Orthorhombic PtCoNi2Al4 from first principles

This crystal was modelled from RhCoNi2Al4 (Amm2; itself made from NiAl by substitution) by replacing Rh by Pt.

We optimised the atoms and lattice with plane-wave PBEsol in VASP, keeping the symmetry. We then ran the hybrid HSE06 (VASP) and r2SCAN (VASP) on the result. For comparison we relaxed it with the machine-learned potential PET-OMat-S.

Computing times, on virtual CPUs of a shared Intel Xeon server
Method | k-points | One run
PBEsol (VASP) | 13×7×7 | not given
r2SCAN (VASP) | 13×7×7 | not given
OFR2 (VASP) | 13×7×7 | not given
HSE06 (VASP) | 10×6×6 | not given
PET-OMat-S | n/a | under 1 s on 1 CPU
PBEsol+DMFT (w2dynamics) | 12×6×6 | 16 min on 8 CPUs
One run is the wall time to compute the 8-atom cell from scratch, at fixed geometry with those k-points, plus any analysis of its bands, orbitals and charges, which differs between methods. HSE06 (VASP) takes its exact exchange from every second k-point along each axis. DMFT's k-points and times are for primitive cells, which can have fewer atoms, and one run covers its bands and all the iterations of its loop.

HSE06 tends to make a metal's bands too wide and its moments too large, so a GGA is often nearer to measurement. The density of states is a broadened average over interpolated bands, and can be 20% or more from the value at the Fermi level itself. Bulk PtCoNi2Al4 was computed with parallel spins. At its relaxed geometry under PBEsol, one antiparallel start ends within 15 meV per magnetic atom, so the true order is left open.

The crystal is orthorhombic (Amm2). Its primitive cell in extended XYZ format, in Å:
8
Lattice="2.9001 0 0 0 2.9009 5.8409 0 -2.9009 5.8409" pbc="T T T"
Al 1.45 -1.359 4.453
Al 1.45 1.359 4.453
Al 1.45 -1.523 7.229
Al 1.45 1.523 7.229
Co 0 0 5.908
Ni 0 0 11.599
Ni 0 0 2.932
Pt 0 0 8.765

Property | Method and value
Formation energy (eV/atom) | PBEsol gives −0.727, PET-OMat-S gives −0.704
Spin moment per atom (μB) | PBEsol gives 0.05, HSE06 gives 0.21, r2SCAN gives 0.13
Volume per atom (Å³) | PBEsol gives 12.28, PET-OMat-S gives 12.63
Bulk modulus (GPa) | PET-OMat-S gives 166
Density of states at E_F (states/eV per atom) | PBEsol gives 0.47, HSE06 gives 0.23, r2SCAN gives 0.40

It has no band gap in PBEsol, and the states at the Fermi level are mainly Co d and Ni d. It has none in HSE06 either. Dynamical mean-field theory (PBEsol+DMFT in w2dynamics; U = 7.3 eV and J = 0.88 eV on Co d; U = 8.5 eV and J = 0.93 eV on Ni d) describes the paramagnet at 600 K. Such results depend on U and J. The paramagnet is a Fermi liquid. It has a mass enhancement of 1.3 and no large unscreened d moment.

At 0 K, PET-OMat-S finds no imaginary vibration in a supercell of 16 atoms.